Pt4CuAl3 (P2/m)

Pt4CuAl3 was built from Ag4CuAl3 (P2/m; itself made from Ag by substitution) by replacing Ag by Pt.

Our DFT code relaxed the cell in r2SCAN, with our DFT code's soft PAW datasets, plane waves to 500 eV, Gaussian smearing of 0.1 eV. A copy was also relaxed with the hybrid HSE06 (our DFT code) and PBEsol (our DFT code).

Computing times, on virtual CPUs of a shared AMD EPYC server
Method | k-points | One run
r2SCAN (our DFT code) | 8×12×4 | 90 s on 1 CPU
r2SCAN (VASP) | 8×12×4 | not given
PBEsol (our DFT code) | 8×12×4 | 62 s on 1 CPU
r2SCAN (our DFT code, second run) | 8×12×4 | 1.8 min on 2 CPUs
HSE06 (our DFT code) | 7×10×3 | 1.7 min on 4 CPUs
HSE03 (our DFT code) | 7×10×3 | 67 s on 4 CPUs
One run is the wall time to compute the 8-atom cell from scratch, at fixed geometry with those k-points, plus any analysis of its bands, orbitals and charges, which differs between methods.

A machine-learned potential finds that this structure, once disturbed, distorts and gains at least 14 meV per atom. HSE06 tends to make a metal's bands too wide and its moments too large, so a GGA is often nearer to measurement. The density of states is a broadened average over interpolated bands, and can be 20% or more from the value at the Fermi level itself.

data_Pt4CuAl3
_symmetry_space_group_name_H-M 'P2/m'
_symmetry_Int_Tables_number 10
_cell_length_a 4.509
_cell_length_b 2.824
_cell_length_c 8.881
_cell_angle_alpha 90
_cell_angle_beta 93.32
_cell_angle_gamma 90
loop_
_atom_site_label
_atom_site_fract_x
_atom_site_fract_y
_atom_site_fract_z
Al1 0.0867 0.5 0.2602
Al2 0.5 0.5 0
Cu1 0.5 0.5 0.5
Pt1 0 0 0
Pt2 0 0 0.5
Pt3 0.5801 0 0.2404

Property | r2SCAN | HSE06 | PBEsol
Formation energy (eV/atom) | −0.869 | −0.985 | −0.820
Volume per atom (Å³) | 14.11 | 14.11 | 13.99
Bulk modulus (GPa) | 206 | 200 | 208
Density of states at E_F (states/eV per atom) | 0.30 | 0.22 | 0.31
Shear modulus (GPa) | 68 | 74 | 71
Debye temperature from elasticity (K) | 310 | 322 | 315

It has no band gap in r2SCAN. It has none in HSE06 or HSE03 either. The machine-learned potential SevenNet-0 has no result, as it relaxes the crystal to another structure.

At 0 K, PBEsol finds it unstable, with imaginary vibration at the zone centre (down to 46i cm⁻¹).